Relaxed structures: V5Ga3

One point defect at a time was put into V5Ga3: V vacancy (next to 6 Ga and 6 V); Ga vacancy (next to 2 Ga and 10 V); H interstitial. The perfect cell has 32 atoms. Its lattice was held, and the atoms relaxed.

V5Ga3 (I-4m2), relaxed in r2SCAN+D3(BJ):
{"group": "I-4m2", "cell": {"a": 3.646, "c": 16.099}, "sites": [["Ga", "2a", 0, 0, 0], ["Ga", "4f", 0, 0.5, 0.629], ["V", "2b", 0, 0, 0.5], ["V", "4e", 0, 0, 0.2517], ["V", "4f", 0, 0.5, 0.1245]]}

A neutral V vacancy (next to 6 Ga and 6 V) in V5Ga3 (I-4m2), 32-atom cell, relaxed in r2SCAN:
31
Lattice="-7.3371 0 0 0 7.3371 0 1.8343 1.8343 -8.1018" pbc="T T T"
V -5.493 1.85 -8.064
Ga -0.012 3.672 -8.081
Ga -3.678 7.324 -8.085
Ga 0.009 7.335 -8.068
V -1.844 9.161 -8.068
V -3.669 1.842 -6.071
V 0.003 1.836 -6.063
V -3.67 5.497 -6.102
Ga -5.574 3.724 -6.025
Ga -1.762 3.724 -6.019
Ga -5.57 7.281 -6.025
Ga -1.767 7.284 -6.018
V -5.412 1.835 -4.111
V -1.927 1.825 -4.095
V -3.665 3.797 -4.051
V -5.604 5.501 -4.1
V -1.735 5.51 -4.091
V -0.004 3.566 -3.97
V -3.673 7.204 -4.046
V 0.005 7.438 -3.969
V -3.669 1.834 -2.051
Ga -5.49 3.669 -2.109
Ga -1.848 3.674 -2.096
Ga -5.489 7.336 -2.084
Ga -1.849 7.329 -2.076
V -0.003 1.83 -2.02
V -3.674 5.502 -1.998
V 0.006 5.505 -2.023
Ga -5.49 1.85 -0.001
V -3.66 3.68 -0.031
V -0.006 3.658 -0.032

A neutral V vacancy (next to 6 Ga and 6 V) in V5Ga3 (I-4m2), 32-atom cell, relaxed in PBEsol:
31
Lattice="-7.2851 0 0 0 7.2851 0 1.8213 1.8213 -8.0709" pbc="T T T"
Ga -0.012 3.641 -8.05
Ga -3.653 7.271 -8.053
V -5.447 1.838 -8.035
Ga 0.01 7.289 -8.039
V -1.838 9.095 -8.037
V -3.644 5.457 -6.081
V -3.644 1.83 -6.048
V 0.004 1.822 -6.038
Ga -5.544 3.706 -5.995
Ga -1.74 3.706 -5.991
Ga -5.538 7.222 -5.995
Ga -1.747 7.224 -5.99
V -5.348 1.82 -4.087
V -1.939 1.812 -4.075
V -5.587 5.463 -4.071
V -1.7 5.469 -4.064
V -0.004 3.516 -3.962
V -3.639 3.788 -4.045
V -3.646 7.135 -4.036
V 0.004 7.41 -3.957
Ga -5.451 3.642 -2.106
Ga -1.835 3.647 -2.096
Ga -5.449 7.285 -2.081
Ga -1.837 7.279 -2.072
V -3.644 1.823 -2.039
V -0.002 1.817 -2.01
V -3.648 5.462 -1.996
V 0.006 5.465 -2.015
Ga -5.451 1.838 0.001
V -0.006 3.63 -0.04
V -3.634 3.655 -0.038

A neutral V vacancy (next to 6 Ga and 6 V) in V5Ga3 (I-4m2), 32-atom cell, relaxed in r2SCAN+D3(BJ):
31
Lattice="-7.2927 0 0 0 7.2927 0 1.8232 1.8232 -8.0496" pbc="T T T"
V -5.461 1.839 -8.013
Ga -0.011 3.653 -8.027
Ga -3.655 7.28 -8.033
Ga 0.009 7.288 -8.015
V -1.831 9.106 -8.016
V -3.647 5.463 -6.064
V -3.647 1.831 -6.032
V 0.002 1.825 -6.026
Ga -5.544 3.705 -5.991
Ga -1.747 3.705 -5.985
Ga -5.54 7.234 -5.991
Ga -1.752 7.236 -5.984
V -5.384 1.824 -4.086
V -1.911 1.814 -4.07
V -5.572 5.468 -4.076
V -1.722 5.476 -4.066
V -3.643 3.77 -4.026
V -3.65 7.165 -4.021
V -0.003 3.55 -3.947
V 0.005 7.388 -3.946
Ga -5.457 3.647 -2.09
Ga -1.836 3.651 -2.078
Ga -5.456 7.292 -2.067
Ga -1.837 7.285 -2.058
V -3.646 1.823 -2.037
V -0.003 1.819 -2.004
V -3.651 5.469 -1.987
V 0.005 5.472 -2.008
Ga -5.457 1.838 0
V -0.007 3.636 -0.028
V -3.637 3.657 -0.028

A neutral Ga vacancy (next to 2 Ga and 10 V) in V5Ga3 (I-4m2), 32-atom cell, relaxed in r2SCAN:
31
Lattice="-7.3371 0 0 0 7.3371 0 1.8343 1.8343 -8.1018" pbc="T T T"
V -5.499 1.852 -8.067
Ga -3.624 3.673 -8.084
Ga -0.042 3.662 -8.095
V 1.826 5.485 -8.073
Ga -3.685 7.334 -8.073
Ga 0.016 7.343 -8.083
V -1.837 9.142 -8.097
V -3.612 1.906 -6.081
V -0.063 1.907 -6.077
V -3.601 5.427 -6.07
V -0.061 5.428 -6.085
Ga -5.504 3.672 -5.998
Ga -5.505 7.331 -6.019
Ga -1.833 7.334 -6.002
V -5.465 1.816 -4.112
V -1.871 1.878 -4.135
V -5.546 5.521 -4.097
V -1.79 5.462 -4.119
V 0.029 3.627 -4.003
V -3.699 3.71 -4.004
V -3.659 7.296 -4.041
V -0.011 7.379 -4.037
Ga -5.506 3.664 -2.076
Ga -1.831 3.665 -2.117
Ga -5.506 7.343 -2.103
Ga -1.832 7.342 -2.111
V -3.668 1.825 -2.026
V 0 1.826 -2.008
V -3.669 5.512 -2.017
V 0 5.514 -2.02
V -3.66 3.7 -0.003

A neutral Ga vacancy (next to 2 Ga and 10 V) in V5Ga3 (I-4m2), 32-atom cell, relaxed in PBEsol:
31
Lattice="-7.2851 0 0 0 7.2851 0 1.8213 1.8213 -8.0709" pbc="T T T"
Ga -0.057 3.626 -8.067
Ga -3.583 3.658 -8.056
V -1.836 9.068 -8.064
V -5.446 1.858 -8.031
V 1.8 5.424 -8.04
Ga -3.671 7.271 -8.034
Ga 0.029 7.302 -8.044
V -3.577 1.91 -6.06
V -0.074 5.372 -6.064
V -0.09 1.912 -6.043
Ga -5.465 3.647 -5.973
V -3.544 5.368 -6.035
Ga -5.465 7.277 -5.993
Ga -1.82 7.283 -5.973
V -5.356 1.807 -4.095
V -1.924 1.861 -4.111
V -1.709 5.427 -4.094
V -5.58 5.478 -4.078
V 0.022 3.531 -4.003
V -3.665 3.756 -4.005
V -3.637 7.169 -4.036
V -0.008 7.402 -4.034
Ga -5.467 3.639 -2.079
Ga -1.818 3.639 -2.112
Ga -5.468 7.29 -2.103
Ga -1.818 7.289 -2.11
V -3.642 1.81 -2.025
V 0.002 1.814 -1.994
V -3.645 5.472 -2.005
V 0 5.475 -2.008
V -3.623 3.686 -0.004

A neutral Ga vacancy (next to 2 Ga and 10 V) in V5Ga3 (I-4m2), 32-atom cell, relaxed in r2SCAN+D3(BJ):
31
Lattice="-7.2927 0 0 0 7.2927 0 1.8232 1.8232 -8.0496" pbc="T T T"
V -5.467 1.841 -8.013
Ga -3.603 3.65 -8.035
Ga -0.041 3.641 -8.046
V 1.816 5.451 -8.02
Ga -3.66 7.29 -8.018
Ga 0.014 7.298 -8.028
V -1.825 9.092 -8.042
V -3.582 1.902 -6.041
V -0.07 1.903 -6.039
Ga -5.47 3.65 -5.967
V -3.571 5.387 -6.031
V -0.069 5.387 -6.046
Ga -5.471 7.287 -5.987
Ga -1.822 7.29 -5.968
V -5.436 1.805 -4.089
V -1.855 1.87 -4.109
V -1.784 5.426 -4.093
V -5.508 5.487 -4.074
V 0.028 3.611 -3.979
V -3.676 3.684 -3.98
V -3.637 7.256 -4.016
V -0.011 7.33 -4.013
Ga -5.473 3.642 -2.058
Ga -1.82 3.643 -2.095
Ga -5.473 7.298 -2.084
Ga -1.82 7.297 -2.093
V -3.646 1.814 -2.014
V 0 1.815 -1.996
V -3.648 5.479 -2.003
V 0 5.48 -2.004
V -3.639 3.673 0

A neutral H interstitial in V5Ga3 (I-4m2), 32-atom cell, relaxed in r2SCAN:
33
Lattice="-7.3371 0 0 0 7.3371 0 1.8343 1.8343 -8.1018" pbc="T T T"
V -1.824 5.508 -8.09
V 1.824 5.498 -8.092
H 0 5.504 -7.76
V -3.669 1.833 -6.1
V 0.001 1.833 -6.096
V -3.67 5.504 -6.098
Ga -5.501 3.664 -6.013
Ga -1.836 3.664 -6.012
V 0.001 5.504 -6.035
Ga -5.501 7.342 -6.01
Ga -1.836 7.341 -6.012
V -5.477 1.838 -4.082
V -1.86 1.831 -4.089
V -5.515 5.499 -4.081
V -1.823 5.506 -4.088
V 0.003 3.642 -4.043
V -3.671 3.686 -4.045
V -3.675 7.32 -4.038
V 0.006 7.364 -4.036
Ga -5.503 3.668 -2.107
Ga -1.835 3.668 -2.143
Ga -5.503 7.337 -2.11
Ga -1.835 7.337 -2.139
V -3.669 1.84 -2.024
V 0.001 1.84 -2.023
V -3.67 5.498 -2.027
V 0.001 5.498 -2.031
Ga -1.829 5.609 -0.053
V -7.29 0.004 -0.006
Ga -1.838 1.728 -0.049
Ga -5.498 1.855 -0.012
Ga -5.507 5.481 -0.016
V -3.715 7.331 -0.004

A neutral H interstitial in V5Ga3 (I-4m2), 32-atom cell, relaxed in PBEsol:
33
Lattice="-7.2851 0 0 0 7.2851 0 1.8213 1.8213 -8.0709" pbc="T T T"
V 1.81 5.448 -8.062
V -1.81 5.48 -8.06
H 0 5.464 -7.741
V -3.643 1.82 -6.079
V 0.001 1.82 -6.071
V -3.643 5.465 -6.074
Ga -5.462 3.639 -5.985
Ga -1.823 3.639 -5.984
V 0.001 5.465 -6.016
Ga -5.463 7.289 -5.982
Ga -1.823 7.289 -5.983
V -5.37 1.826 -4.061
V -1.916 1.818 -4.067
V -5.543 5.459 -4.06
V -1.742 5.467 -4.066
V 0.001 3.548 -4.034
V -3.644 3.728 -4.034
V -3.649 7.2 -4.028
V 0.007 7.38 -4.029
Ga -5.464 3.642 -2.108
Ga -1.821 3.642 -2.136
Ga -5.464 7.285 -2.11
Ga -1.821 7.286 -2.136
V -3.644 1.826 -2.018
V 0.002 1.826 -2.012
V -3.645 5.459 -2.015
V 0.001 5.459 -2.022
V -7.222 0.015 -0.005
Ga -1.835 1.707 -0.045
Ga -5.45 1.851 -0.013
Ga -5.478 5.434 -0.016
Ga -1.807 5.578 -0.048
V -3.705 7.268 -0.004

A neutral H interstitial in V5Ga3 (I-4m2), 32-atom cell, relaxed in r2SCAN+D3(BJ):
33
Lattice="-7.2927 0 0 0 7.2927 0 1.8232 1.8232 -8.0496" pbc="T T T"
V -1.815 5.474 -8.039
V 1.815 5.465 -8.04
H 0 5.47 -7.716
V -3.647 1.822 -6.06
V 0.001 1.822 -6.056
V -3.647 5.471 -6.059
Ga -5.468 3.642 -5.98
Ga -1.825 3.642 -5.979
V 0.001 5.471 -5.997
Ga -5.468 7.297 -5.977
Ga -1.825 7.297 -5.978
V -5.441 1.827 -4.056
V -1.852 1.82 -4.063
V -5.484 5.466 -4.055
V -1.809 5.472 -4.062
V 0.003 3.617 -4.016
V -3.649 3.666 -4.019
V -3.652 7.273 -4.012
V 0.006 7.323 -4.01
Ga -5.469 3.646 -2.089
Ga -1.824 3.646 -2.124
Ga -5.469 7.293 -2.091
Ga -1.824 7.293 -2.118
V -3.647 1.829 -2.011
V 0.001 1.829 -2.01
V -3.647 5.464 -2.014
V 0.001 5.464 -2.018
V -7.247 0.004 -0.006
Ga -1.827 1.72 -0.046
Ga -5.466 1.843 -0.012
Ga -5.474 5.449 -0.015
Ga -1.819 5.572 -0.05
V -3.691 7.288 -0.005
